Relaxed structures: ZrTiO4

In ZrTiO4, every Ti atom was replaced by Ge, Sn or W. Each began in the structure of ZrTiO4, and the atoms and the lattice relaxed within its symmetry.

ZrSnO4 (P2/c), relaxed in PBE (VASP):
{"group": "P2/c", "cell": {"a": 5.706, "b": 5.704, "c": 6.076, "beta": 118.56}, "sites": [["O", "4g", 0.199, 0.1284, 0.6493], ["O", "4g", 0.3002, 0.3708, 0.3473], ["Sn", "2e", 0, 0.119, 0.25], ["Zr", "2f", 0.5, 0.3814, 0.75]]}

ZrGeO4 (P2/c), held on the lattice of ZrTiO4, relaxed in PBE (VASP):
{"group": "P2/c", "cell": {"a": 5.52, "b": 5.536, "c": 5.834, "beta": 117.8}, "sites": [["Ge", "2e", 0, 0.1151, 0.25], ["O", "4g", 0.1903, 0.1149, 0.6499], ["O", "4g", 0.2843, 0.3599, 0.3379], ["Zr", "2f", 0.5, 0.3716, 0.75]]}
